Crystal record: MgRh6Si4 (P-6m2)

The starting structure is a calculated one, made by putting other elements into a structure from the Materials Project or the Crystallography Open Database and relaxing it with the learned potential PET-OMat.

How was it computed?
r2SCAN: meta-GGA DFT (our DFT code), gave the structure
HSE06: hybrid DFT (our DFT code), relaxed for itself

Computing times, on virtual CPUs of a shared AMD EPYC server
Method | k-points | One run
r2SCAN (our DFT code) | 5×5×9 | 58 s on 1 CPU
r2SCAN+SOC (our DFT code) | 5×5×9 | 90 s on 1 CPU
HSE06 (our DFT code) | 5×5×9 | 61 s on 6 CPUs
One run is the wall time to compute the 11-atom cell from scratch, at fixed geometry with those k-points, plus any analysis of its bands, orbitals and charges, which differs between methods.

The resistivity is only the part that phonons cause in a perfect, ordered crystal, by the Boltzmann equation with harmonic phonons and no thermal expansion. In tests, half of 74 compounds measured 1.1 to 2 times r2SCAN's value, or 1.2 to 2.1 times PBEsol's, in part from their defects. A quarter measured more, carbides often several times as much, and a few about a third less than was computed. The mean over directions is the inverse of the mean conductivity, and is near a polycrystal's value. HSE06 tends to make a metal's bands too wide and its moments too large, so a GGA is often nearer to measurement.

What does the calculation predict?
Method | Formation energy (eV/atom) | Volume per atom (Å³) | Resistivity from phonons at 300 K (mean over directions), in μΩ cm
r2SCAN | −0.847 | 14.02 | 25.1
HSE06 | −1.027 | 13.84 | n/a

It has no band gap in r2SCAN, and the states at the Fermi level are mainly Rh d. It has none in HSE06 either. BLYP in the program VASP disagrees on the volume per atom, giving 15.01 Å³.

What is known of its stability?
At 0 K, r2SCAN finds no imaginary vibration in a supercell of 176 atoms.

Where are the atoms?
The crystal is hexagonal (P-6m2). Its primitive cell in fractional coordinates:
a, b, c = 6.985, 6.985, 3.651 Å; α, β, γ = 90°, 90°, 120°
Mg 0 0 0
Si 0.3333 0.6667 0
Si 0.801 0.199 0.5
Si 0.3981 0.199 0.5
Si 0.801 0.6019 0.5
Rh 0.5338 0.4662 0
Rh 0.9325 0.4662 0
Rh 0.5338 0.0675 0
Rh 0.193 0.8069 0.5
Rh 0.6139 0.8069 0.5
Rh 0.193 0.3861 0.5